Crystal record: BaRhGa3 (I4mm)

The starting structure is a calculated one from the Alexandria database (agm002275189).

How was it computed?
The geometry is from r2SCAN (our DFT code, 500 eV cutoff) under symmetry constraints. Values from PBEsol (our DFT code) follow a separate relaxation.

Computing times, on virtual CPUs of a shared AMD EPYC server
Method | k-points | One run
r2SCAN (our DFT code) | 9×9×9 | 66 s on 1 CPU
PBEsol (our DFT code) | 9×9×9 | 39 s on 1 CPU
TM (VASP) | 9×9×9 | not given
LAK (VASP) | 9×9×9 | not given
HSE06 (our DFT code) | 7×7×7 | 57 s on 4 CPUs
PBEsol+DMFT (w2dynamics) | 10×10×10 | not given
One run is the wall time to compute the 5-atom cell from scratch, at fixed geometry with those k-points, plus any analysis of its bands, orbitals and charges, which differs between methods. DMFT's k-points and times are for primitive cells, which can have fewer atoms, and one run covers its bands and all the iterations of its loop.

The plasma energy is the unscreened one, from the bands' slopes on the Fermi surface, which was sampled on a fine grid of its own, and not on the k-mesh. It is not the plasmon's energy, which is shifted by transitions between bands. Among metals that have been measured, Drude fits to optical data mostly come within 10% of such values for simple and noble metals. They are up to about 40% lower for transition metals and their compounds, and lower still for strongly correlated ones. The mean over directions is a root mean square. The resistivity is only the part that phonons cause in a perfect, ordered crystal, by the Boltzmann equation with harmonic phonons and no thermal expansion. In tests, half of 74 compounds measured 1.1 to 2 times r2SCAN's value, or 1.2 to 2.1 times PBEsol's, in part from their defects. A quarter measured more, carbides often several times as much, and a few about a third less than was computed. The mean over directions is the inverse of the mean conductivity, and is near a polycrystal's value.

Where are the atoms?
Tetragonal, I4mm (No. 107), with a = 4.495 Å, c = 10.672 Å
Ga 2a (0, 0, 0.3970), 4b (0, 1/2, 0.2452)
Rh 2a (0, 0, 0.6346)
Ba 2a (0, 0, 0.0008)

What does the calculation predict?
Method | Formation energy (eV/atom) | Volume per atom (Å³) | Resistivity from phonons at 300 K (mean over directions), in μΩ cm | Drude plasma energy (mean over directions), in eV
r2SCAN | −0.541 | 21.56 | 34.5 | 4.93
PBEsol | −0.509 | 20.94 | 33.3 | 4.91

It has no band gap in r2SCAN, and the states at the Fermi level are mainly Ga p and Rh d. It has none in HSE06 either. Dynamical mean-field theory (PBEsol+DMFT in w2dynamics; U = 4.5 eV and J = 0.67 eV on Rh d) describes the paramagnet at 600 K. Such results depend on U and J. The paramagnet is a Fermi liquid. It has a mass enhancement of 1.0 and no large unscreened d moment.

What is known of its stability?
At 0 K, r2SCAN finds no imaginary vibration in a supercell of 135 atoms.